Crystal record: ScTiPd3Au4 (Cm)

ScTiPd3Au4 was derived from Hf2Pd3Au4 (C2/m) by replacing Hf by Sc, then replacing 50% of the Sc by Ti in an ordered pattern.

Structure relaxed by r2SCAN in our DFT code. Relaxed separately: the hybrid HSE06 (our DFT code), PBEsol (VASP) and the machine-learned potential PET-MAD-S 1.6.

Computing times, on virtual CPUs of a shared AMD EPYC server
Method | k-points | One run
r2SCAN (our DFT code) | 9×9×4 | 3.7 min on 1 CPU
r2SCAN (VASP) | 9×9×4 | not given
PBEsol (VASP) | 9×9×4 | not given
mBEEF (VASP) | 9×9×4 | not given
r2SCAN+rVV10+SOC (our DFT code) | 9×9×4 | 2.1 min on 4 CPUs
HSE06 (our DFT code) | 9×9×4 | 2.7 min on 8 CPUs
HSE12 (our DFT code) | 9×9×4 | 2.4 min on 8 CPUs
PET-MAD-S 1.6 | n/a | under 1 s on 1 CPU
One run is the wall time to compute the 9-atom cell from scratch, at fixed geometry with those k-points, plus any analysis of its bands, orbitals and charges, which differs between methods.

HSE06 tends to make a metal's bands too wide and its moments too large, so a GGA is often nearer to measurement. The density of states is a broadened average over interpolated bands, and can be 20% or more from the value at the Fermi level itself.

The crystal is monoclinic (Cm). Its primitive cell in JSON:
{"lattice_angstrom": [[-2.0, 4.6004, -0.0307], [2.0, 4.6004, -0.0307], [0.0, -3.0191, -8.0013]], "species": ["Pd", "Pd", "Pd", "Ti", "Sc", "Au", "Au", "Au", "Au"], "fractional": [[0.9927, 0.9927, 0.9939], [0.3341, 0.3341, 0.4465], [0.6762, 0.6762, 0.5654], [0.3273, 0.3273, 0.7647], [0.6708, 0.6708, 0.2311], [0.0054, 0.0054, 0.3358], [0.9981, 0.9981, 0.6693], [0.3326, 0.3326, 0.106], [0.6628, 0.6628, 0.8874]]}

At 0 K, PET-MAD-S 1.6 finds no imaginary vibration in a supercell of 72 atoms.

Property | r2SCAN | HSE06 | PBEsol | PET-MAD-S 1.6
Formation energy (eV/atom) | −0.596 | −0.635 | −0.591 | −0.591
Volume per atom (Å³) | 16.40 | 16.40 | 15.99 | 16.48
Bulk modulus (GPa) | n/a | n/a | n/a | 132
Density of states within 0.4 eV of E_F (states/eV per atom) | 0.48 | 0.38 | 0.49 | n/a

It has no band gap in r2SCAN. It has none in HSE06 or HSE12 either.